Relaxed structures: SnGeSi2C4

One point defect at a time was put into SnGeSi2C4: C vacancy (next to 1 Ge, 1 Si and 2 Sn); Ge-on-Sn antisite. The perfect cell has 32 atoms. Its lattice was held, and the atoms relaxed.

A neutral C vacancy (next to 1 Ge, 1 Si and 2 Sn) in SnGeSi2C4 (Pm), 32-atom cell, relaxed in PBEsol (GPAW):
31
Lattice="3.2469 1.8746 -5.3105 -1.6301 -8.428 -0.0013 -8.1139 2.8023 -0.0013" pbc="T T T"
C -1.623 -0.937 -5.254
C -3.248 -3.751 -5.166
C -6.478 -3.74 -5.196
C 0.004 -3.743 -5.247
C -4.873 -0.937 -5.166
C 1.622 -0.927 -5.177
C -3.239 1.875 -5.247
C 0.008 1.868 -5.177
Si 1.659 0.958 -4.764
Si -4.841 -4.682 -4.612
Si -1.632 -4.7 -4.644
Si -6.475 -1.851 -4.612
Si -3.263 -1.884 -4.628
Si 0.002 -1.858 -4.628
Si -4.887 0.937 -4.644
Si -1.608 0.931 -4.628
C -1.651 -4.835 -2.784
C -3.312 -1.912 -2.769
C -5.013 0.987 -2.784
C -4.799 -4.649 -2.733
C -6.425 -1.832 -2.733
C 0.065 -1.82 -2.735
C -1.543 0.967 -2.735
Ge -3.255 -5.636 -2.002
Sn -6.655 -5.459 -2.028
Sn -8.055 -3.034 -2.028
Sn -1.61 -2.864 -2.01
Ge -4.863 -2.807 -2.01
Ge -6.509 -0.001 -2.002
Sn -3.285 0.037 -2.01
Ge 0.021 0.012 -1.941

A neutral Ge-on-Sn antisite in SnGeSi2C4 (Pm), 32-atom cell, relaxed in PBEsol (GPAW):
32
Lattice="3.2469 1.8746 -5.3105 -1.6301 -8.428 -0.0013 -8.1139 2.8023 -0.0013" pbc="T T T"
C -3.261 -3.754 -5.289
C -6.493 -3.746 -5.254
C -0.007 -3.746 -5.258
C -1.626 -0.941 -5.258
C -3.24 1.87 -5.253
C -4.876 -0.919 -5.159
C 1.624 -0.934 -5.164
C 0.017 1.857 -5.158
Si -1.651 -4.691 -4.658
Si -3.267 -1.891 -4.658
Si -6.486 -1.862 -4.631
Si 0.008 -1.867 -4.632
Si -1.605 0.935 -4.63
Si 1.637 0.924 -4.605
Si -4.875 0.95 -4.606
Si -3.246 3.741 -4.643
C -1.734 -4.736 -2.799
C -3.348 -1.941 -2.799
C -4.899 -4.7 -2.72
C -6.424 -1.811 -2.741
C 0.073 -1.83 -2.742
C -4.928 1 -2.73
C -1.529 0.962 -2.74
C -6.46 3.655 -2.73
Ge -3.28 -5.628 -2.014
Sn -0.008 -5.617 -1.99
Ge -4.893 -2.834 -2.014
Sn -1.63 -2.813 -1.992
Ge -6.47 0.028 -2.005
Sn -3.247 -0.006 -1.99
Ge 0.04 0.003 -2.003
Ge -4.871 2.803 -2.004
